Monoclinic Zr2FeGe from first principles

This crystal was derived from Zr2CoGe (P21/m) by replacing Co by Fe.

Method
r2SCAN: meta-GGA DFT, gave the structure
HSE06: hybrid DFT, relaxed for itself
PBEsol: plane-wave DFT, relaxed for itself
SevenNet-0: machine-learned potential, relaxed for itself

Computing times, on virtual CPUs of a shared AMD EPYC server
Method | k-points | One run
r2SCAN | 7×9×5 | 67 s on 1 CPU
PBEsol | 7×9×5 | 47 s on 1 CPU
r2SCAN+rVV10 | 7×9×5 | 60 s on 1 CPU
HSEsol | 6×7×4 | 1.9 min on 4 CPUs
HSE06 | 6×7×4 | 97 s on 4 CPUs
SevenNet-0 | n/a | under 1 s on 1 CPU
One run is the wall time to compute the 8-atom cell from scratch, at fixed geometry with those k-points, plus any analysis of its bands, orbitals and charges, which differs between methods.

The properties listed below are for a state with no moment on Fe. HSE06 tends to make a metal's bands too wide and its moments too large, so a GGA is often nearer to measurement. The density of states is a broadened average over interpolated bands, and can be 20% or more from the value at the Fermi level itself.

Properties
Formation energy (eV/atom): r2SCAN gives −0.422, HSE06 gives −0.236, PBEsol gives −0.577, SevenNet-0 gives −0.552
Volume per atom (Å³): r2SCAN gives 17.81, HSE06 gives 17.63, PBEsol gives 17.34, SevenNet-0 gives 18.08
Bulk modulus (GPa): PBEsol gives 144, SevenNet-0 gives 128
Density of states at E_F (states/eV per atom): r2SCAN gives 0.62, HSE06 gives 0.24, PBEsol gives 0.74
Shear modulus (GPa): PBEsol gives 53, SevenNet-0 gives 27
Debye temperature from elasticity (K): PBEsol gives 345, SevenNet-0 gives 251
Highest phonon at Γ (cm⁻¹): r2SCAN gives 246, HSE06 gives 254, PBEsol gives 249, SevenNet-0 gives 258

It has no band gap in r2SCAN, and the states at the Fermi level are mainly Zr d and Fe d. It has none in HSEsol or HSE06 either.

Stability
At 0 K, r2SCAN finds no imaginary vibration at the zone centre.

Structure
The crystal is monoclinic (P21/m). Its primitive cell in POSCAR format:
Zr2FeGe
1.0
5.4358 0 0.0419
0 3.8363 0
-2.6082 0 6.813
Fe Ge Zr
2 2 4
Direct
0.6577 0.75 0.2865
0.3423 0.25 0.7135
0.6658 0.75 0.7907
0.3342 0.25 0.2093
0.2083 0.75 0.4479
0.7917 0.25 0.5521
0.2257 0.75 0.9058
0.7743 0.25 0.0942